Relaxed structures: V3Si

Hydrostatic pressure was applied to V3Si. The atoms and the lattice relaxed at each pressure.

V3Si (Pm-3n), at 4 GPa, relaxed in r2SCAN (VASP):
{"group": "Pm-3n", "cell": {"a": 4.653}, "sites": [["Si", "2a", 0, 0, 0], ["V", "6c", 0, 0.5, 0.25]]}

V3Si (Pm-3n), at 4 GPa, relaxed in PBEsol (Quantum ESPRESSO):
{"group": "Pm-3n", "cell": {"a": 4.619}, "sites": [["Si", "2a", 0, 0, 0], ["V", "6c", 0, 0.5, 0.25]]}

V3Si (Pm-3n), at 4 GPa, relaxed in LDA (GPAW):
{"group": "Pm-3n", "cell": {"a": 4.586}, "sites": [["Si", "2a", 0, 0, 0], ["V", "6c", 0, 0.5, 0.25]]}

V3Si (Pm-3n), at 4 GPa, relaxed in LAK (VASP):
{"group": "Pm-3n", "cell": {"a": 4.707}, "sites": [["Si", "2a", 0, 0, 0], ["V", "6c", 0, 0.5, 0.25]]}

V3Si (Pm-3n), at 8 GPa, relaxed in r2SCAN (VASP):
{"group": "Pm-3n", "cell": {"a": 4.626}, "sites": [["Si", "2a", 0, 0, 0], ["V", "6c", 0, 0.5, 0.25]]}

V3Si (Pm-3n), at 8 GPa, relaxed in PBEsol (Quantum ESPRESSO):
{"group": "Pm-3n", "cell": {"a": 4.593}, "sites": [["Si", "2a", 0, 0, 0], ["V", "6c", 0, 0.5, 0.25]]}

V3Si (Pm-3n), at 8 GPa, relaxed in LDA (GPAW):
{"group": "Pm-3n", "cell": {"a": 4.561}, "sites": [["Si", "2a", 0, 0, 0], ["V", "6c", 0, 0.5, 0.25]]}

V3Si (Pm-3n), at 8 GPa, relaxed in LAK (VASP):
{"group": "Pm-3n", "cell": {"a": 4.679}, "sites": [["Si", "2a", 0, 0, 0], ["V", "6c", 0, 0.5, 0.25]]}

V3Si (Pm-3n), at 12 GPa, relaxed in r2SCAN (VASP):
{"group": "Pm-3n", "cell": {"a": 4.601}, "sites": [["Si", "2a", 0, 0, 0], ["V", "6c", 0, 0.5, 0.25]]}

V3Si (Pm-3n), at 12 GPa, relaxed in PBEsol (Quantum ESPRESSO):
{"group": "Pm-3n", "cell": {"a": 4.569}, "sites": [["Si", "2a", 0, 0, 0], ["V", "6c", 0, 0.5, 0.25]]}

V3Si (Pm-3n), at 12 GPa, relaxed in LDA (GPAW):
{"group": "Pm-3n", "cell": {"a": 4.538}, "sites": [["Si", "2a", 0, 0, 0], ["V", "6c", 0, 0.5, 0.25]]}

V3Si (Pm-3n), at 12 GPa, relaxed in LAK (VASP):
{"group": "Pm-3n", "cell": {"a": 4.652}, "sites": [["Si", "2a", 0, 0, 0], ["V", "6c", 0, 0.5, 0.25]]}

V3Si (Pm-3n), at 12 GPa, relaxed in BLYP (SIESTA):
{"group": "Pm-3n", "cell": {"a": 4.678}, "sites": [["Si", "2a", 0, 0, 0], ["V", "6c", 0, 0.5, 0.25]]}
